Hexagonal Tb2Gd3Hg3 from first principles

The starting structure is that of Tb5Tl3 (P63/mcm), with the Tb on one of its sites replaced by Gd, and Tl replaced by Hg.

VASP relaxed the atoms and the lattice in PBE+U, with PBE PAW potentials (Gd, Tb_3, Hg), a 520 eV cutoff, Gaussian smearing of 0.1 eV, U = 6 eV on Gd f and 4×4×4 k-points along the computed cell's own vectors. The spins are collinear and spin–orbit coupling is left out, so no moment has an orbital part. An atom's moment is the part within a sphere round it, so the atoms' moments needn't add up to the cell's. In a test, a search of spin orders like the one below ended with antiparallel spins for three in four known antiferromagnets, and with parallel ones for seven in eight ferromagnets.

Computing times, on virtual CPUs of a shared server
Method | k-points | Work | Runs | Total CPU time
PBE+U (VASP) | 4×4×4 | 1 cell of 16 atoms, relaxed | 6 | 32 h
A total includes any relaxation, mostly from another method's geometry, and further runs for band edges, spin states, other properties or references, whose cells and meshes can differ.

The 4f electrons of Tb are frozen in the core, as in Tb³⁺, so no computed moment includes theirs. By Hund's rules the free ion has 9 μB, from spin and orbit together, and a crystal's field can lower that. The PBE+U formation energy is against the pure elements, each relaxed by the same method, and has no fitted corrections. In a test on known compounds, such values lay typically 0.05 eV per atom from measured enthalpies, and over 0.18 in one case of ten. It doesn't show whether the crystal is stable against other compounds.

Property | Method and value
Net spin moment of the 16-atom cell, without the 4f electrons of Tb | PBE+U gives 49.88 μB
Formation energy | PBE+U gives −0.340 eV/atom
Volume | PBE+U gives 29.04 Å³ per atom

In PBE+U the state given has parallel spins, and no gap or one of under 0.1 eV. Its spins started with sizes of 7 μB on Gd. The crystal was first relaxed from a start with parallel spins, and two other patterns of signs were then tried at that geometry. The first state is the one given. The nearest other had antiparallel spins that don't cancel, with a net moment of 33.45 μB for this cell, and lay 28 meV per atom of Gd above it. An order that wasn't tried may lie lower. The relaxation kept the symmetry of the atoms and their starting spins. Any distortions of under 0.02 Å were then averaged out.

The crystal is hexagonal (P63/mcm). Its 16-atom cell in fractional coordinates:
a, b, c = 9.012, 9.012, 6.605 Å; α, β, γ = 90°, 90°, 120°
Gd 0.2451 0 0.25
Gd 0.2451 0.2451 0.75
Gd 0 0.7549 0.75
Gd 0 0.2451 0.25
Gd 0.7549 0.7549 0.25
Gd 0.7549 0 0.75
Tb 0.3333 0.6667 0
Tb 0.6667 0.3333 0.5
Tb 0.6667 0.3333 0
Tb 0.3333 0.6667 0.5
Hg 0.6001 0 0.25
Hg 0.6001 0.6001 0.75
Hg 0 0.3999 0.75
Hg 0 0.6001 0.25
Hg 0.3999 0.3999 0.25
Hg 0.3999 0 0.75

Spin moments in μB, without the 4f electrons of Tb, in the same order of atoms:
PBE+U: 7.15 7.15 7.15 7.15 7.15 7.15 0.16 0.16 0.16 0.16 0.08 0.08 0.08 0.08 0.08 0.08